Relaxed structures: SiC

In SiC, one Si atom in 16 (site 2 of 2) was replaced by Al, In or Bi. All runs used one cell of 32 atoms, in which the atoms and the lattice relaxed.

SiC (P63mc), relaxed in r2SCAN+D4:
{"group": "P6_3mc", "cell": {"a": 3.071, "c": 10.054}, "sites": [["C", "2a", 0, 0, 0.0005], ["C", "2b", "1/3", "2/3", 0.2498], ["Si", "2a", 0, 0, 0.1879], ["Si", "2b", "1/3", "2/3", 0.4378]]}

Al substituting for Si (site 2 of 2) in SiC (P63mc), 1 in 16, relaxed in r2SCAN:
{"group": "P3m1", "cell": {"a": 6.169, "c": 10.136}, "sites": [["Al", "1a", 0, 0, 0.3148], ["C", "1a", 0, 0, 0.5084], ["C", "1a", 0, 0, 0.9995], ["C", "1b", "1/3", "2/3", 0.2493], ["C", "1c", "2/3", "1/3", 0.7499], ["C", "3d", 0.0002, 0.5001, 0.4996], ["C", "3d", 0.0006, 0.5003, 0.9981], ["C", "3d", 0.1673, 0.3347, 0.751], ["C", "3d", 0.3464, 0.1732, 0.2462], ["Si", "1a", 0, 0, 0.8117], ["Si", "1b", "1/3", "2/3", 0.0615], ["Si", "1c", "2/3", "1/3", 0.562], ["Si", "3d", 0.0006, 0.5003, 0.812], ["Si", "3d", 0.166, 0.3319, 0.5634], ["Si", "3d", 0.3355, 0.1678, 0.0622], ["Si", "3d", 0.5005, 0.001, 0.3124]]}

Al substituting for Si (site 2 of 2) in SiC (P63mc), 1 in 16, relaxed in r2SCAN+D4:
{"group": "P3m1", "cell": {"a": 6.156, "c": 10.113}, "sites": [["Al", "1a", 0, 0, 0.3148], ["C", "1a", 0, 0, 0.5084], ["C", "1a", 0, 0, 0.9994], ["C", "1b", "1/3", "2/3", 0.2493], ["C", "1c", "2/3", "1/3", 0.7499], ["C", "3d", 0.0002, 0.5001, 0.4996], ["C", "3d", 0.0006, 0.5003, 0.9981], ["C", "3d", 0.1673, 0.3347, 0.751], ["C", "3d", 0.3464, 0.1732, 0.2462], ["Si", "1a", 0, 0, 0.8117], ["Si", "1b", "1/3", "2/3", 0.0615], ["Si", "1c", "2/3", "1/3", 0.562], ["Si", "3d", 0.0006, 0.5003, 0.812], ["Si", "3d", 0.166, 0.332, 0.5634], ["Si", "3d", 0.3355, 0.1677, 0.0622], ["Si", "3d", 0.5005, 0.001, 0.3124]]}

In substituting for Si (site 2 of 2) in SiC (P63mc), 1 in 16, relaxed in r2SCAN:
{"group": "P3m1", "cell": {"a": 6.206, "c": 10.227}, "sites": [["C", "1a", 0, 0, 0.5245], ["C", "1a", 0, 0, 0.9998], ["C", "1b", "1/3", "2/3", 0.2482], ["C", "1c", "2/3", "1/3", 0.7497], ["C", "3d", 0.0004, 0.5002, 0.4995], ["C", "3d", 0.0011, 0.5005, 0.9965], ["C", "3d", 0.1683, 0.3366, 0.7526], ["C", "3d", 0.3661, 0.1831, 0.2405], ["In", "1a", 0, 0, 0.3186], ["Si", "1a", 0, 0, 0.8115], ["Si", "1b", "1/3", "2/3", 0.0597], ["Si", "1c", "2/3", "1/3", 0.5622], ["Si", "3d", 0.0002, 0.5001, 0.3121], ["Si", "3d", 0.001, 0.5005, 0.8122], ["Si", "3d", 0.1673, 0.3347, 0.5672], ["Si", "3d", 0.3383, 0.1691, 0.0586]]}

In substituting for Si (site 2 of 2) in SiC (P63mc), 1 in 16, relaxed in r2SCAN+D4:
{"group": "P3m1", "cell": {"a": 6.192, "c": 10.205}, "sites": [["C", "1a", 0, 0, 0.5246], ["C", "1a", 0, 0, 0.9998], ["C", "1b", "1/3", "2/3", 0.2482], ["C", "1c", "2/3", "1/3", 0.7497], ["C", "3d", 0.0004, 0.5002, 0.4995], ["C", "3d", 0.0011, 0.5005, 0.9965], ["C", "3d", 0.1683, 0.3366, 0.7526], ["C", "3d", 0.3661, 0.183, 0.2405], ["In", "1a", 0, 0, 0.3187], ["Si", "1a", 0, 0, 0.8115], ["Si", "1b", "1/3", "2/3", 0.0597], ["Si", "1c", "2/3", "1/3", 0.5622], ["Si", "3d", 0.0003, 0.5001, 0.3121], ["Si", "3d", 0.001, 0.5005, 0.8122], ["Si", "3d", 0.1674, 0.3347, 0.5672], ["Si", "3d", 0.3382, 0.1691, 0.0586]]}

Bi substituting for Si (site 2 of 2) in SiC (P63mc), 1 in 16, relaxed in r2SCAN:
{"group": "P3m1", "cell": {"a": 6.244, "c": 10.234}, "sites": [["Bi", "1a", 0, 0, 0.3161], ["C", "1a", 0, 0, 0.0014], ["C", "1a", 0, 0, 0.5307], ["C", "1b", "1/3", "2/3", 0.2479], ["C", "1c", "2/3", "1/3", 0.75], ["C", "3d", 0.0012, 0.5006, 0.9965], ["C", "3d", 0.1684, 0.3367, 0.7534], ["C", "3d", 0.3717, 0.1859, 0.2395], ["C", "3d", 0.5001, 0.0001, 0.4991], ["Si", "1a", 0, 0, 0.8124], ["Si", "1b", "1/3", "2/3", 0.0589], ["Si", "1c", "2/3", "1/3", 0.5626], ["Si", "3d", 0.0009, 0.5005, 0.8127], ["Si", "3d", 0.1695, 0.339, 0.5691], ["Si", "3d", 0.3402, 0.1701, 0.0564], ["Si", "3d", 0.5003, 0.0007, 0.3105]]}

Bi substituting for Si (site 2 of 2) in SiC (P63mc), 1 in 16, relaxed in PBE:
{"group": "P3m1", "cell": {"a": 6.278, "c": 10.283}, "sites": [["Bi", "1a", 0, 0, 0.3162], ["C", "1a", 0, 0, 0.0013], ["C", "1a", 0, 0, 0.5309], ["C", "1b", "1/3", "2/3", 0.2479], ["C", "1c", "2/3", "1/3", 0.75], ["C", "3d", 0.0013, 0.5007, 0.9966], ["C", "3d", 0.1684, 0.3368, 0.7534], ["C", "3d", 0.3721, 0.1861, 0.2395], ["C", "3d", 0.5001, 0.0002, 0.4992], ["Si", "1a", 0, 0, 0.8122], ["Si", "1b", "1/3", "2/3", 0.0589], ["Si", "1c", "2/3", "1/3", 0.5627], ["Si", "3d", 0.0008, 0.5004, 0.8126], ["Si", "3d", 0.1697, 0.3393, 0.569], ["Si", "3d", 0.34, 0.17, 0.0562], ["Si", "3d", 0.5001, 0.0003, 0.3108]]}

Bi substituting for Si (site 2 of 2) in SiC (P63mc), 1 in 16, relaxed in r2SCAN+D4:
{"group": "P3m1", "cell": {"a": 6.23, "c": 10.209}, "sites": [["Bi", "1a", 0, 0, 0.3163], ["C", "1a", 0, 0, 0.0013], ["C", "1a", 0, 0, 0.5305], ["C", "1b", "1/3", "2/3", 0.2479], ["C", "1c", "2/3", "1/3", 0.75], ["C", "3d", 0.0013, 0.5006, 0.9966], ["C", "3d", 0.1683, 0.3367, 0.7534], ["C", "3d", 0.3712, 0.1856, 0.2396], ["C", "3d", 0.5001, 0.0002, 0.4991], ["Si", "1a", 0, 0, 0.8124], ["Si", "1b", "1/3", "2/3", 0.0589], ["Si", "1c", "2/3", "1/3", 0.5627], ["Si", "3d", 0.0009, 0.5004, 0.8127], ["Si", "3d", 0.1696, 0.3392, 0.569], ["Si", "3d", 0.34, 0.17, 0.0563], ["Si", "3d", 0.5002, 0.0005, 0.3106]]}
